Computed properties of Ni4AuAl3 (P4/mmm)

Ni4AuAl3 was derived from Ni4ZnAl3 (P4/mmm) by replacing Zn by Au.

Structure relaxed by r2SCAN in our DFT code. Relaxed separately: PBEsol (our DFT code).

Computing times, on virtual CPUs of a shared AMD EPYC server
Method | k-points | One run
r2SCAN (our DFT code) | 14×14×4 | 58 s on 1 CPU
PBEsol (our DFT code) | 14×14×4 | 56 s on 1 CPU
OFR2 (VASP) | 14×14×4 | not given
TPSS (VASP) | 14×14×4 | not given
HSE06 (our DFT code) | 11×11×3 | 56 s on 6 CPUs
HISS (our DFT code) | 11×11×3 | 32 s on 6 CPUs
One run is the wall time to compute the 8-atom cell from scratch, at fixed geometry with those k-points, plus any analysis of its bands, orbitals and charges, which differs between methods.

The properties listed below are for a state with no moment on Ni. The resistivity is only the part that phonons cause in a perfect, ordered crystal, by the Boltzmann equation with harmonic phonons and no thermal expansion. In tests, half of 74 compounds measured 1.1 to 2 times r2SCAN's value, or 1.2 to 2.1 times PBEsol's, in part from their defects. A quarter measured more, carbides often several times as much, and a few about a third less than was computed. Spin-orbit coupling is left out, and can matter with Au: in tests with Ta, W, Re, Ir and Pt, leaving it out put the resistivity 4 to 36% low. The mean over directions is the inverse of the mean conductivity, and is near a polycrystal's value.

Tetragonal, P4/mmm (No. 123), with a = 2.883 Å, c = 11.809 Å
Al 1d (1/2, 1/2, 1/2), 2h (1/2, 1/2, 0.2587)
Ni 2g (0, 0, 0.1477), 2g (0, 0, 0.3815)
Au 1c (1/2, 1/2, 0)

Property | r2SCAN | PBEsol
Formation energy (eV/atom) | −0.501 | −0.513
Volume per atom (Å³) | 12.27 | 12.19
Resistivity from phonons at 300 K (mean over directions), in μΩ cm | 7.92 | 7.93
Bulk modulus (GPa) | n/a | 179

It has no band gap in r2SCAN, and the states at the Fermi level are mainly Ni d. It has none in HSE06 or HISS either.

At 0 K, r2SCAN finds no imaginary vibration in a supercell of 400 atoms.